Relaxed structures: YbHg3

Films of YbHg3 were cut with (0001) or (10-10) faces. Each has the bulk's composition, and bare surfaces. The in-plane lattice was held at the bulk's, and all atoms relaxed.

YbHg3 (P63/mmc), relaxed in r2SCAN (VASP):
{"group": "P6_3/mmc", "cell": {"a": 6.602, "c": 5.015}, "sites": [["Hg", "6h", 0.1657, 0.3314, 0.75], ["Yb", "2c", "1/3", "2/3", 0.25]]}

YbHg3 (P63/mmc), relaxed in PBEsol (VASP):
{"group": "P6_3/mmc", "cell": {"a": 6.491, "c": 4.968}, "sites": [["Hg", "6h", 0.1656, 0.3312, 0.75], ["Yb", "2c", "1/3", "2/3", 0.25]]}

The (0001) surface of YbHg3 (P63/mmc), 9.9 Å film, relaxed in r2SCAN (VASP):
16
Lattice="6.6012 0 0 -3.3006 5.7168 0 0 0 20.4515" pbc="T T F"
Hg 1.591 0.919 6.236
Hg 5.01 0.919 6.236
Hg 3.301 3.879 6.236
Yb 0 3.811 6.537
Yb 3.301 1.906 8.826
Hg 0 1.865 8.956
Hg -1.685 4.784 8.956
Hg 1.685 4.784 8.956
Hg 1.616 0.933 11.496
Hg 4.986 0.933 11.496
Hg 3.301 3.851 11.496
Yb 0 3.811 11.626
Yb 3.301 1.906 13.914
Hg 0 1.837 14.215
Hg -1.709 4.798 14.215
Hg 1.709 4.798 14.215

The (0001) surface of YbHg3 (P63/mmc), 9.9 Å film, relaxed in PBEsol (VASP):
16
Lattice="6.4906 0 0 -3.2453 5.621 0 0 0 20.4515" pbc="T T F"
Hg 1.562 0.902 6.316
Hg 4.929 0.902 6.316
Hg 3.245 3.817 6.316
Yb 0 3.747 6.537
Yb 3.245 1.874 8.86
Hg 0 1.838 8.968
Hg -1.654 4.702 8.968
Hg 1.654 4.702 8.968
Hg 1.592 0.919 11.484
Hg 4.899 0.919 11.484
Hg 3.245 3.783 11.484
Yb 0 3.747 11.591
Yb 3.245 1.874 13.915
Hg 0 1.804 14.135
Hg -1.683 4.719 14.135
Hg 1.683 4.719 14.135

The (10-10) surface of YbHg3 (P63/mmc), 11.2 Å film, relaxed in r2SCAN (VASP):
16
Lattice="6.6012 0 0 0 5.0157 0 0 0 22.3677" pbc="T T F"
Hg 3.301 1.254 6.479
Yb 0 1.254 6.822
Hg 1.712 3.762 7.268
Hg 4.889 3.762 7.268
Hg 1.734 1.254 9.411
Hg 4.867 1.254 9.411
Yb 0 3.762 10.037
Hg 3.301 3.762 10.236
Hg 0 1.254 12.132
Yb 3.301 1.254 12.331
Hg 1.567 3.762 12.957
Hg 5.035 3.762 12.957
Hg 1.589 1.254 15.1
Hg 5.013 1.254 15.1
Yb 3.301 3.762 15.546
Hg 0 3.762 15.889

The (10-10) surface of YbHg3 (P63/mmc), 11.2 Å film, relaxed in PBEsol (VASP):
16
Lattice="6.4906 0 0 0 4.9675 0 0 0 22.3677" pbc="T T F"
Hg 3.245 1.242 6.602
Yb 0 1.242 6.842
Hg 1.685 3.726 7.362
Hg 4.805 3.726 7.362
Hg 1.696 1.242 9.438
Hg 4.794 1.242 9.438
Yb 0 3.726 10.064
Hg 3.245 3.726 10.257
Hg 0 1.242 12.11
Yb 3.245 1.242 12.303
Hg 1.549 3.726 12.929
Hg 4.942 3.726 12.929
Hg 1.56 1.242 15.005
Hg 4.931 1.242 15.005
Yb 3.245 3.726 15.526
Hg 0 3.726 15.765
